Monoclinic AlW2VO8 from first principles

The starting structure is Materials Project mp-1042105.

VASP relaxed the atoms and the lattice in PBE+U, with PBE PAW potentials (O, Al, V_pv, W_sv), a 520 eV cutoff, Gaussian smearing of 0.05 eV, U = 3.25 eV on V d, U = 6.2 eV on W d and 5×4×3 k-points along the computed cell's own vectors. r2SCAN was run once at that geometry, with no U, from the same starting spins. The spins are collinear and spin–orbit coupling is left out, so no moment has an orbital part. An atom's moment is the part within a sphere round it, so the atoms' moments needn't add up to the cell's. In a test, such moments on V to Ni lay typically 0.2 to 0.4 μB from measured ordered moments. In a test, a search of spin orders like the one below ended with antiparallel spins for three in four known antiferromagnets, and with parallel ones for seven in eight ferromagnets.

Computing times, on virtual CPUs of a shared Intel Xeon server
Method | k-points | Work | Runs | Total CPU time
PBE+U (VASP) | 5×4×3 | 1 cell of 24 atoms, relaxed | 9 | 12 h
r2SCAN (VASP) | 5×4×3 | 1 cell of 24 atoms, fixed geometry | 1 | 85 min
A total includes any relaxation, mostly from another method's geometry, and further runs for band edges, spin states, other properties or references, whose cells and meshes can differ.

The PBE+U formation energy is against the pure elements, each relaxed by the same method but with no U on V or W. It includes the fitted corrections of Wang et al. (2021) that the Materials Project uses: −0.687 eV for each O, −1.700 eV for each V and −4.438 eV for each W. In a test on known compounds, such values lay typically 0.05 eV per atom from measured enthalpies, and over 0.18 in one case of ten. It doesn't show whether the crystal is stable against other compounds.

Property | Method and value
Net spin moment of the 24-atom cell | PBE+U gives 0.00 μB, r2SCAN gives 0.00 μB
Formation energy | PBE+U gives −2.473 eV/atom
Volume | PBE+U gives 10.92 Å³ per atom

In PBE+U the state given has antiparallel spins that cancel, and a gap at the computed k-points. Its spins started with sizes of 3 μB on V and 0.6 μB on W. The crystal was first relaxed from a start with parallel spins, and two other patterns of signs were then tried at that geometry. The lower lay 191 meV per atom of V or W below the first state, so it was relaxed in its turn and is the one given. The first had parallel spins, with a net moment of 8.00 μB for this cell. An order that wasn't tried may lie lower. The relaxation kept the symmetry of the atoms and their starting spins. Any distortions of under 0.02 Å were then averaged out.

The crystal is monoclinic (P2/c). Its 24-atom cell in JSON:
{"lattice_angstrom": [[5.1376, 0.0, 0.0032], [0.0, 5.5476, 0.0], [-5.0768, 0.0, 9.1949]], "species": ["O", "O", "O", "O", "O", "O", "O", "O", "O", "O", "O", "O", "O", "O", "O", "O", "Al", "Al", "V", "V", "W", "W", "W", "W"], "fractional": [[0.2639, 0.616, 0.866], [0.7361, 0.616, 0.634], [0.7361, 0.384, 0.134], [0.2639, 0.384, 0.366], [0.7993, 0.1225, 0.3912], [0.2007, 0.1225, 0.1088], [0.2007, 0.8775, 0.6088], [0.7993, 0.8775, 0.8912], [0.7905, 0.3724, 0.8576], [0.2095, 0.3724, 0.6424], [0.2095, 0.6276, 0.1424], [0.7905, 0.6276, 0.3576], [0.2969, 0.1238, 0.8805], [0.7031, 0.8762, 0.1195], [0.7031, 0.1238, 0.6195], [0.2969, 0.8762, 0.3805], [0.0, 0.3459, 0.75], [0.0, 0.6541, 0.25], [0.5, 0.6398, 0.75], [0.5, 0.3602, 0.25], [0.2558, 0.1624, 0.5013], [0.7442, 0.1624, 0.9987], [0.7442, 0.8376, 0.4987], [0.2558, 0.8376, 0.0013]]}

Spin moments in μB, in the same order of atoms:
PBE+U: −0.03 −0.03 0.03 0.03 −0.01 −0.01 0.01 0.01 −0.03 −0.03 0.03 0.03 0.00 0.00 0.00 0.00 0.00 0.00 1.88 −1.88 −0.87 −0.87 0.87 0.87
r2SCAN: −0.04 −0.04 0.04 0.04 0.01 0.01 −0.01 −0.01 −0.04 −0.04 0.04 0.04 −0.01 0.01 −0.01 0.01 0.00 0.00 1.89 −1.89 −0.66 −0.66 0.66 0.66